Relaxed structures: Fe3Pt2Ni7

In Fe3Pt2Ni7, one Ni atom in 28 (next to 4 Fe and 8 Ni) was replaced by Mn or Co. All runs used one cell of 48 atoms, in which the atoms and the lattice relaxed.

Mn substituting for Ni (next to 4 Fe and 8 Ni) in Fe3Pt2Ni7 (P4/mmm), 1 in 28, spin-polarized, relaxed in r2SCAN:
{"group": "I4/mmm", "cell": {"a": 7.277, "c": 21.528}, "sites": [["Fe", "8h", 0.2429, 0.2429, 0], ["Fe", "16m", 0.2497, 0.2497, 0.3354], ["Mn", "2b", 0, 0, 0.5], ["Ni", "2a", 0, 0, 0], ["Ni", "4c", 0, 0.5, 0], ["Ni", "16n", 0, 0.2495, 0.2502], ["Ni", "16n", 0, 0.2501, 0.0793], ["Ni", "16n", 0, 0.2535, 0.4217], ["Pt", "4e", 0, 0, 0.1647], ["Pt", "4e", 0, 0, 0.3364], ["Pt", "8g", 0, 0.5, 0.1651]]}

Mn substituting for Ni (next to 4 Fe and 8 Ni) in Fe3Pt2Ni7 (P4/mmm), 1 in 28, spin-polarized, relaxed in PBEsol:
{"group": "I4/mmm", "cell": {"a": 7.207, "c": 21.394}, "sites": [["Fe", "8h", 0.2452, 0.2452, 0], ["Fe", "16m", 0.2498, 0.2498, 0.3354], ["Mn", "2b", 0, 0, 0.5], ["Ni", "2a", 0, 0, 0], ["Ni", "4c", 0, 0.5, 0], ["Ni", "16n", 0, 0.2496, 0.2501], ["Ni", "16n", 0, 0.2504, 0.0793], ["Ni", "16n", 0, 0.2521, 0.4215], ["Pt", "4e", 0, 0, 0.1646], ["Pt", "4e", 0, 0, 0.3361], ["Pt", "8g", 0, 0.5, 0.1651]]}

Co substituting for Ni (next to 4 Fe and 8 Ni) in Fe3Pt2Ni7 (P4/mmm), 1 in 28, spin-polarized, relaxed in r2SCAN:
{"group": "I4/mmm", "cell": {"a": 7.241, "c": 21.621}, "sites": [["Co", "2b", 0, 0, 0.5], ["Fe", "8h", 0.2483, 0.2483, 0.5], ["Fe", "16m", 0.25, 0.25, 0.1643], ["Ni", "2a", 0, 0, 0], ["Ni", "4c", 0, 0.5, 0], ["Ni", "16n", 0, 0.2499, 0.25], ["Ni", "16n", 0, 0.2503, 0.0785], ["Ni", "16n", 0, 0.2506, 0.421], ["Pt", "4e", 0, 0, 0.1642], ["Pt", "4e", 0, 0, 0.3353], ["Pt", "8g", 0, 0.5, 0.1647]]}

Co substituting for Ni (next to 4 Fe and 8 Ni) in Fe3Pt2Ni7 (P4/mmm), 1 in 28, spin-polarized, relaxed in PBEsol:
{"group": "I4/mmm", "cell": {"a": 7.186, "c": 21.428}, "sites": [["Co", "2b", 0, 0, 0.5], ["Fe", "8h", 0.2487, 0.2487, 0.5], ["Fe", "16m", 0.25, 0.25, 0.3356], ["Ni", "2a", 0, 0, 0], ["Ni", "4c", 0, 0.5, 0], ["Ni", "16n", 0, 0.2499, 0.4212], ["Ni", "16n", 0, 0.25, 0.2499], ["Ni", "16n", 0, 0.2503, 0.0787], ["Pt", "4e", 0, 0, 0.1643], ["Pt", "4e", 0, 0, 0.3353], ["Pt", "8g", 0, 0.5, 0.1646]]}
